Fe4CoAl5 (P4/mmm)

The starting structure is a calculated one from the Alexandria database (agm003650519).

PBEsol: plane-wave DFT (VASP), gave the structure
SevenNet-l3i5: machine-learned potential, relaxed for itself

Computing times, on virtual CPUs of a shared Intel Xeon server
Method | k-points | One run
PBEsol (VASP) | 12×12×3 | not given
SevenNet-l3i5 | n/a | 1.4 s on 1 CPU
PBEsol+DMFT (w2dynamics) | 12×12×2 | 15 min on 8 CPUs
One run is the wall time to compute the 10-atom cell from scratch, at fixed geometry with those k-points, plus any analysis of its bands, orbitals and charges, which differs between methods. DMFT's k-points and times are for primitive cells, which can have fewer atoms, and one run covers its bands and all the iterations of its loop.

The anisotropy is the energy with the spins across an axis, as a mean over such directions, less that with them along it. Here that axis is the crystal's main axis of symmetry. It is the spin-orbit part alone, with no dipolar or shape energy, for a perfectly ordered crystal at 0 K, from the magnetic force theorem on a finer k-mesh than the one listed (in the first method, 23×23×5). In tests on 17 metals, PBEsol gave the measured sign for 16, but came within a factor of two for only 10. Bulk Fe4CoAl5 was computed with parallel spins. At its relaxed geometry under PBEsol, one antiparallel start ends about 30 meV per magnetic atom higher, and no other order was tried.

data_Fe4CoAl5
_symmetry_space_group_name_H-M 'P4/mmm'
_symmetry_Int_Tables_number 123
_cell_length_a 2.839
_cell_length_b 2.839
_cell_length_c 14.217
_cell_angle_alpha 90
_cell_angle_beta 90
_cell_angle_gamma 90
loop_
_atom_site_label
_atom_site_fract_x
_atom_site_fract_y
_atom_site_fract_z
Al1 0.5 0.5 0.5
Al2 0.5 0.5 0.0999
Al3 0.5 0.5 0.2995
Fe1 0 0 0.1998
Fe2 0 0 0.3996
Co1 0 0 0

Method | Formation energy (eV/atom) | Spin moment per atom (μB) | Volume per atom (Å³) | Magnetocrystalline anisotropy (positive for an easy axis), in meV/atom
PBEsol | −0.420 | 0.26 | 11.46 | 0.006
SevenNet-l3i5 | −0.443 | n/a | 11.79 | n/a

It has no band gap in PBEsol, and the states at the Fermi level are mainly Fe d. r2SCAN in the program GPAW has no result, as it didn't converge within the allowed steps. Dynamical mean-field theory (PBEsol+DMFT in w2dynamics; U = 7.3 eV and J = 0.88 eV on Co d; U = 6.6 eV and J = 0.82 eV on Fe d) describes the paramagnet at 600 K. Such results depend on U and J. The paramagnet is a Fermi liquid. It has a mass enhancement of 1.7 and no large unscreened d moment.

At 0 K, SevenNet-l3i5 finds no imaginary vibration in a supercell of 40 atoms.